BiTaTe4 (C2/m)

This crystal was modelled from BiTaS4 (C2/m) by replacing S by Te.

Structure relaxed by r2SCAN+D3(BJ) in the program VASP. Also run on that structure: the hybrid HSE06+D3(BJ) (VASP). Relaxed separately: rev-vdW-DF2 (VASP).

Computing times, on virtual CPUs of a shared Intel Xeon server
Method | k-points | One run
r2SCAN+D3(BJ) (VASP) | 9×6×9 | not given
r2SCAN+D3(BJ) (GPAW) | 9×6×9 | 6.3 min on 8 CPUs
rev-vdW-DF2 (VASP) | 9×6×9 | not given
MS0 (VASP) | 9×6×9 | not given
LAK (VASP) | 9×6×9 | not given
HSE06+D3(BJ) (VASP) | 8×6×8 | not given
One run is the wall time to compute the 6-atom cell from scratch, at fixed geometry with those k-points, plus any analysis of its bands, orbitals and charges, which differs between methods. HSE06+D3(BJ) (VASP) takes its exact exchange from every second k-point along each axis.

HSE06+D3(BJ) tends to make a metal's bands too wide and its moments too large, so a GGA is often nearer to measurement. The density of states is a broadened average over interpolated bands, and can be 20% or more from the value at the Fermi level itself.

Formation energy (eV/atom): r2SCAN+D3(BJ) gives −0.235, rev-vdW-DF2 gives −0.163
Volume per atom (Å³): r2SCAN+D3(BJ) gives 32.02, rev-vdW-DF2 gives 31.65
Density of states at E_F (states/eV per atom): r2SCAN+D3(BJ) gives 0.26, HSE06+D3(BJ) gives 0.19, rev-vdW-DF2 gives 0.41

It has no band gap in r2SCAN+D3(BJ), and the states at the Fermi level are mainly Te p and Ta d. It has none in HSE06+D3(BJ) either.

The crystal is monoclinic (C2/m). Its primitive cell in extended XYZ format, in Å:
6
Lattice="0 3.9875 0 -3.2311 0 6.7332 7.31 -1.9938 -0.3207" pbc="T T T"
Te -0.616 0 5.114
Te 4.694 1.994 1.299
Te 3.188 0 4.252
Te 0.891 1.994 2.161
Ta -1.616 1.994 3.367
Bi 0 0 0